La2Au4Zn2GaSn (C222)

La2Au4Zn2GaSn was modelled from LaAu2ZnGa (I-4m2) by replacing 50% of the Ga by Sn in an ordered pattern.

How was it computed?
We optimised the atoms and lattice with plane-wave PBEsol in our DFT code, keeping the symmetry. For comparison we relaxed it with the hybrid HSE06 (our DFT code), the machine-learned potential MACE-MPA-0 and r2SCAN (our DFT code).

Computing times, on virtual CPUs of a shared AMD EPYC server
Method | k-points | One run
PBEsol (our DFT code) | 8×8×8 | 2.4 min on 1 CPU
r2SCAN (our DFT code) | 8×8×8 | 86 s on 2 CPUs
mBEEF (VASP) | 8×8×8 | not given
HSE06 (our DFT code) | 8×8×8 | 84 s on 16 CPUs
MACE-MPA-0 | n/a | under 1 s on 1 CPU
One run is the wall time to compute the 10-atom cell from scratch, at fixed geometry with those k-points, plus any analysis of its bands, orbitals and charges, which differs between methods.

HSE06 tends to make a metal's bands too wide and its moments too large, so a GGA is often nearer to measurement. The density of states is a broadened average over interpolated bands, and can be 20% or more from the value at the Fermi level itself.

What does the calculation predict?
Formation energy (eV/atom): PBEsol gives −0.607, HSE06 gives −0.643, MACE-MPA-0 gives −0.611, r2SCAN gives −0.660
Volume per atom (Å³): PBEsol gives 21.25, HSE06 gives 21.99, MACE-MPA-0 gives 22.24, r2SCAN gives 21.80
Bulk modulus (GPa): MACE-MPA-0 gives 79
Density of states within 0.4 eV of E_F (states/eV per atom): PBEsol gives 0.56, HSE06 gives 0.47, r2SCAN gives 0.52

It has no band gap in PBEsol. It has none in HSE06 either.

What is known of its stability?
At 0 K, r2SCAN finds a vibration that is very soft or unstable.

Where are the atoms?
{"space_group": "C222 (No. 21)", "abc_angstrom": [6.129, 11.359, 6.105], "angles": [90, 90, 90], "sites": [["Zn", "2a", 0, 0, 0], ["Zn", "2c", 0, 0.5, 0.5], ["Sn", "2b", 0, 0.5, 0], ["Ga", "2d", 0, 0, 0.5], ["La", "4k", 0.25, 0.75, 0.2496], ["Au", "8l", 0.2379, 0.1317, 0.2613]]}